Relaxed structures: Nb

The outermost plane of Nb on both faces of a (110) film of Nb was replaced by Mo, Ag or Au. The film has 4 atoms in its cell. They relaxed, at the in-plane lattice that an earlier step gave it.

A (110) film of Nb, about 9 Å thick, relaxed in PBE (VASP):
4
Lattice="2.8603 0 0 -0.9534 2.6967 0 0 0 20.0157" pbc="T T F"
Nb 0.953 1.348 6.599
Nb 0 0 8.824
Nb 0.953 1.348 11.192
Nb 0 0 13.416

A (110) film of Nb, about 9 Å thick, with Mo for the outermost Nb, relaxed in PBE (VASP):
4
Lattice="2.8603 0 0 -0.9534 2.6967 0 0 0 19.8015" pbc="T T F"
Mo 0.953 1.348 6.625
Nb 0 0 8.697
Nb 0.953 1.348 11.105
Mo 0 0 13.176

A (110) film of Nb, about 9 Å thick, with Ag for the outermost Nb, relaxed in PBE (VASP):
4
Lattice="2.8603 0 0 -0.9534 2.6967 0 0 0 19.8015" pbc="T T F"
Ag 0.953 1.348 6.431
Nb 0 0 8.803
Nb 0.953 1.348 10.998
Ag 0 0 13.371

A (110) film of Nb, about 9 Å thick, with Au for the outermost Nb, relaxed in PBE (VASP):
4
Lattice="2.8603 0 0 -0.9534 2.6967 0 0 0 19.8015" pbc="T T F"
Au 0.953 1.348 6.503
Nb 0 0 8.794
Nb 0.953 1.348 11.007
Au 0 0 13.299
